Computed properties of Sn2Ge3SSe4 (Cm)

The starting structure is that of GeSe (Fm-3m), with 2/5 of the Ge replaced by Sn and 1/5 of the Se replaced by S in one ordered arrangement.

The geometry is from r2SCAN (VASP, 500 eV cutoff) under symmetry constraints. Values from PBEsol (VASP) and the machine-learned potential PET-OMat-S follow a separate relaxation.

Computing times, on virtual CPUs of a shared Intel Xeon server
Method | k-points | One run
r2SCAN (VASP) | 6×6×4 | not given
r2SCAN (GPAW) | 6×6×4 | 7.4 min on 8 CPUs
PBEsol (VASP) | 6×6×4 | not given
PET-OMat-S | n/a | under 1 s on 1 CPU
One run is the wall time to compute the 10-atom cell from scratch, at fixed geometry with those k-points, plus any analysis of its bands, orbitals and charges, which differs between methods.

A machine-learned potential finds that this structure, once disturbed, distorts and gains at least 10 meV per atom. The formation energy's elemental references include the S8 molecule.

data_Sn2Ge3SSe4
_symmetry_space_group_name_H-M 'Cm'
_symmetry_Int_Tables_number 8
_cell_length_a 12.706
_cell_length_b 5.812
_cell_length_c 9.045
_cell_angle_alpha 90
_cell_angle_beta 131.66
_cell_angle_gamma 90
loop_
_atom_site_label
_atom_site_fract_x
_atom_site_fract_y
_atom_site_fract_z
S1 0.1251 0 0.4235
Ge1 0.9752 0 0.9634
Ge2 0.5854 0 0.374
Ge3 0.3681 0 0.5658
Se1 0.9051 0 0.6204
Se2 0.5138 0 0.0295
Se3 0.7217 0 0.8199
Se4 0.3262 0 0.2415
Sn1 0.1864 0 0.7716
Sn2 0.793 0 0.1904

Method | Band gap (eV) | Formation energy (eV/atom) | Volume per atom (Å³)
r2SCAN | 0.18 | −0.243 | 24.95
PBEsol | n/a | −0.303 | 23.31
PET-OMat-S | n/a | −0.290 | 25.21

The r2SCAN gap is so narrow that the bands may be crossed or inverted.

At 0 K, PET-OMat-S finds it unstable, with imaginary vibration at the zone centre (down to 106i cm⁻¹).